Relaxed structures: Mo4SSeTe6

In a sheet of Mo4SSeTe6, every Mo atom was replaced by Ti, V, Zr or Hf. Each began in the structure of Mo4SSeTe6, and the atoms and the in-plane lattice relaxed within its symmetry.

A sheet of Mo4SSeTe6, relaxed in PBE+D3(BJ):
12
Lattice="0 -6.1924 0 3.3772 0 0 0 0 23.2819" pbc="T T F"
Te 0 -2.857 6.454
Te 1.689 -5.933 6.848
Mo 1.689 -3.619 8.421
Mo 0 -1.164 8.546
S 0 -5.026 9.549
Te 1.689 -1.91 10.517
Te 1.689 -5.031 12.823
Te 0 -1.955 13.528
Mo 0 -4.373 14.834
Mo 1.689 -0.392 15.058
Te 1.689 -2.829 16.478
Se 0 -5.956 16.809

A sheet of Ti4SSeTe6, relaxed in PBE+D3(BJ):
12
Lattice="0 -6.2529 0 3.6058 0 0 0 0 23.3302" pbc="T T F"
Te 1.803 -5.573 6.659
Te 0 -2.416 6.741
Ti 0 -0.266 8.531
Ti 1.803 -3.558 8.558
S 0 -4.509 9.826
Te 1.803 -1.403 10.24
Te 1.803 -5.497 13.171
Te 0 -2.413 13.235
Ti 0 -4.525 15.02
Ti 1.803 -1.298 15.026
Se 0 -0.316 16.497
Te 1.803 -3.42 16.78

A sheet of V4SSeTe6, spin-polarized, relaxed in PBE+D3(BJ):
12
Lattice="0 -6.3372 0 3.2876 0 0 0 0 23.2188" pbc="T T F"
Te 1.644 -5.566 6.579
Te 0 -2.369 7.068
V 0 -6.269 8.546
V 1.644 -3.945 8.665
Te 1.644 -1.493 10.022
S 0 -4.598 10.11
Te 1.644 -5.655 12.881
Te 0 -2.517 13.227
V 0 -4.845 14.776
V 1.644 -1.071 14.867
Te 1.644 -3.409 16.392
Se 0 -0.269 16.48

A sheet of Zr4SSeTe6, relaxed in PBE+D3(BJ):
12
Lattice="0 -6.6681 0 3.8312 0 0 0 0 23.8423" pbc="T T F"
Te 1.916 -5.934 6.811
Te 0 -2.58 6.877
Zr 1.916 -3.769 8.75
Zr 0 -0.314 8.719
S 0 -4.815 10.06
Te 1.916 -1.491 10.516
Te 1.916 -5.871 13.443
Te 0 -2.571 13.491
Zr 0 -4.808 15.332
Zr 1.916 -1.401 15.347
Se 0 -0.329 16.861
Te 1.916 -3.647 17.164

A sheet of Hf4SSeTe6, relaxed in PBE+D3(BJ):
12
Lattice="0 -6.6605 0 3.8358 0 0 0 0 23.7978" pbc="T T F"
Te 1.918 -5.931 6.809
Te 0 -2.576 6.876
Hf 1.918 -3.766 8.711
Hf 0 -0.312 8.688
S 0 -4.808 10.009
Te 1.918 -1.488 10.465
Te 1.918 -5.862 13.457
Te 0 -2.566 13.502
Hf 0 -4.801 15.316
Hf 1.918 -1.4 15.325
Se 0 -0.331 16.822
Te 1.918 -3.646 17.124

A sheet of Hf4SSeTe6, held on the lattice of Mo4SSeTe6, relaxed in PBE+D3(BJ):
12
Lattice="0 -6.1895 0 3.3782 0 0 0 0 23.2819" pbc="T T F"
Te 1.689 -5.408 6.193
Te 0 -2.306 6.205
Hf 0 -0.239 8.223
Hf 1.689 -3.416 8.262
S 0 -4.435 9.735
Te 1.689 -1.34 10.199
Te 1.689 -5.542 13.211
Te 0 -2.481 13.213
Hf 0 -4.519 15.238
Hf 1.689 -1.376 15.237
Se 0 -0.348 16.911
Te 1.689 -3.427 17.239
